Relaxed structures: Sc3Ru2Ni

In Sc3Ru2Ni, every Ni atom was replaced by Ir, Pt or Au. Each began in the structure of Sc3Ru2Ni, and the atoms and the lattice relaxed within its symmetry.

Sc3Ru2Ni (P4/mmm), relaxed in LDA (VASP):
{"group": "P4/mmm", "cell": {"a": 3.147, "c": 9.224}, "sites": [["Ni", "1d", 0.5, 0.5, 0.5], ["Ru", "2h", 0.5, 0.5, 0.1733], ["Sc", "1a", 0, 0, 0], ["Sc", "2g", 0, 0, 0.3334]]}

Sc3Ru2Ni (P4/mmm), relaxed in vdW-DF3-opt1 (Quantum ESPRESSO):
{"group": "P4/mmm", "cell": {"a": 3.179, "c": 9.325}, "sites": [["Ni", "1d", 0.5, 0.5, 0.5], ["Ru", "2h", 0.5, 0.5, 0.1731], ["Sc", "1a", 0, 0, 0], ["Sc", "2g", 0, 0, 0.3329]]}

Sc3Ru2Ir (P4/mmm), relaxed in LDA (VASP):
{"group": "P4/mmm", "cell": {"a": 3.143, "c": 9.455}, "sites": [["Ir", "1d", 0.5, 0.5, 0.5], ["Ru", "2h", 0.5, 0.5, 0.1659], ["Sc", "1a", 0, 0, 0], ["Sc", "2g", 0, 0, 0.3291]]}

Sc3Ru2Ir (P4/mmm), relaxed in r2SCAN+rVV10 (our DFT code):
{"group": "P4/mmm", "cell": {"a": 3.184, "c": 9.57}, "sites": [["Ir", "1d", 0.5, 0.5, 0.5], ["Ru", "2h", 0.5, 0.5, 0.1661], ["Sc", "1a", 0, 0, 0], ["Sc", "2g", 0, 0, 0.3297]]}

Sc3Ru2Ir (P4/mmm), relaxed in HSE06 (our DFT code):
{"group": "P4/mmm", "cell": {"a": 3.198, "c": 9.529}, "sites": [["Ir", "1d", 0.5, 0.5, 0.5], ["Ru", "2h", 0.5, 0.5, 0.1664], ["Sc", "1a", 0, 0, 0], ["Sc", "2g", 0, 0, 0.3288]]}

Sc3Ru2Pt (P4/mmm), relaxed in PBEsol (our DFT code):
{"group": "P4/mmm", "cell": {"a": 3.211, "c": 9.46}, "sites": [["Pt", "1d", 0.5, 0.5, 0.5], ["Ru", "2h", 0.5, 0.5, 0.1681], ["Sc", "1a", 0, 0, 0], ["Sc", "2g", 0, 0, 0.3256]]}

Sc3Ru2Pt (P4/mmm), relaxed in LDA (VASP):
{"group": "P4/mmm", "cell": {"a": 3.185, "c": 9.384}, "sites": [["Pt", "1d", 0.5, 0.5, 0.5], ["Ru", "2h", 0.5, 0.5, 0.1679], ["Sc", "1a", 0, 0, 0], ["Sc", "2g", 0, 0, 0.3255]]}

Sc3Ru2Pt (P4/mmm), relaxed in r2SCAN+rVV10 (our DFT code):
{"group": "P4/mmm", "cell": {"a": 3.226, "c": 9.504}, "sites": [["Pt", "1d", 0.5, 0.5, 0.5], ["Ru", "2h", 0.5, 0.5, 0.1684], ["Sc", "1a", 0, 0, 0], ["Sc", "2g", 0, 0, 0.3259]]}

Sc3Ru2Pt (P4/mmm), relaxed in HSE06 (our DFT code):
{"group": "P4/mmm", "cell": {"a": 3.235, "c": 9.521}, "sites": [["Pt", "1d", 0.5, 0.5, 0.5], ["Ru", "2h", 0.5, 0.5, 0.1691], ["Sc", "1a", 0, 0, 0], ["Sc", "2g", 0, 0, 0.3253]]}

Sc3Ru2Au (P4/mmm), relaxed in r2SCAN (our DFT code):
{"group": "P4/mmm", "cell": {"a": 3.272, "c": 9.637}, "sites": [["Au", "1d", 0.5, 0.5, 0.5], ["Ru", "2h", 0.5, 0.5, 0.1671], ["Sc", "1a", 0, 0, 0], ["Sc", "2g", 0, 0, 0.3174]]}

Sc3Ru2Au (P4/mmm), relaxed in PBEsol (our DFT code):
{"group": "P4/mmm", "cell": {"a": 3.245, "c": 9.552}, "sites": [["Au", "1d", 0.5, 0.5, 0.5], ["Ru", "2h", 0.5, 0.5, 0.1669], ["Sc", "1a", 0, 0, 0], ["Sc", "2g", 0, 0, 0.3177]]}

Sc3Ru2Au (P4/mmm), relaxed in LDA (VASP):
{"group": "P4/mmm", "cell": {"a": 3.218, "c": 9.467}, "sites": [["Au", "1d", 0.5, 0.5, 0.5], ["Ru", "2h", 0.5, 0.5, 0.1669], ["Sc", "1a", 0, 0, 0], ["Sc", "2g", 0, 0, 0.3179]]}

Sc3Ru2Au (P4/mmm), relaxed in vdW-DF3-opt1 (Quantum ESPRESSO):
{"group": "P4/mmm", "cell": {"a": 3.249, "c": 9.575}, "sites": [["Au", "1d", 0.5, 0.5, 0.5], ["Ru", "2h", 0.5, 0.5, 0.1668], ["Sc", "1a", 0, 0, 0], ["Sc", "2g", 0, 0, 0.3174]]}

Sc3Ru2Au (P4/mmm), relaxed in r2SCAN+rVV10 (our DFT code):
{"group": "P4/mmm", "cell": {"a": 3.261, "c": 9.596}, "sites": [["Au", "1d", 0.5, 0.5, 0.5], ["Ru", "2h", 0.5, 0.5, 0.1672], ["Sc", "1a", 0, 0, 0], ["Sc", "2g", 0, 0, 0.3179]]}

Sc3Ru2Au (P4/mmm), relaxed in HSE06 (our DFT code):
{"group": "P4/mmm", "cell": {"a": 3.259, "c": 9.741}, "sites": [["Au", "1d", 0.5, 0.5, 0.5], ["Ru", "2h", 0.5, 0.5, 0.1662], ["Sc", "1a", 0, 0, 0], ["Sc", "2g", 0, 0, 0.3133]]}

Sc3Ru2Ir (P4/mmm), held on the lattice of Sc3Ru2Ni, relaxed in r2SCAN (our DFT code):
{"group": "P4/mmm", "cell": {"a": 3.201, "c": 9.406}, "sites": [["Ir", "1d", 0.5, 0.5, 0.5], ["Ru", "2h", 0.5, 0.5, 0.1662], ["Sc", "1a", 0, 0, 0], ["Sc", "2g", 0, 0, 0.3298]]}

Sc3Ru2Ir (P4/mmm), held on the lattice of Sc3Ru2Ni, relaxed in PBEsol (our DFT code):
{"group": "P4/mmm", "cell": {"a": 3.176, "c": 9.32}, "sites": [["Ir", "1d", 0.5, 0.5, 0.5], ["Ru", "2h", 0.5, 0.5, 0.1661], ["Sc", "1a", 0, 0, 0], ["Sc", "2g", 0, 0, 0.3296]]}

Sc3Ru2Ir (P4/mmm), held on the lattice of Sc3Ru2Ni, relaxed in LDA (VASP):
{"group": "P4/mmm", "cell": {"a": 3.147, "c": 9.224}, "sites": [["Ir", "1d", 0.5, 0.5, 0.5], ["Ru", "2h", 0.5, 0.5, 0.166], ["Sc", "1a", 0, 0, 0], ["Sc", "2g", 0, 0, 0.3292]]}

Sc3Ru2Ir (P4/mmm), held on the lattice of Sc3Ru2Ni, relaxed in r2SCAN+rVV10 (our DFT code):
{"group": "P4/mmm", "cell": {"a": 3.191, "c": 9.373}, "sites": [["Ir", "1d", 0.5, 0.5, 0.5], ["Ru", "2h", 0.5, 0.5, 0.1662], ["Sc", "1a", 0, 0, 0], ["Sc", "2g", 0, 0, 0.3298]]}

Sc3Ru2Ir (P4/mmm), held on the lattice of Sc3Ru2Ni, relaxed in HSE06 (our DFT code):
{"group": "P4/mmm", "cell": {"a": 3.202, "c": 9.396}, "sites": [["Ir", "1d", 0.5, 0.5, 0.5], ["Ru", "2h", 0.5, 0.5, 0.1664], ["Sc", "1a", 0, 0, 0], ["Sc", "2g", 0, 0, 0.3291]]}
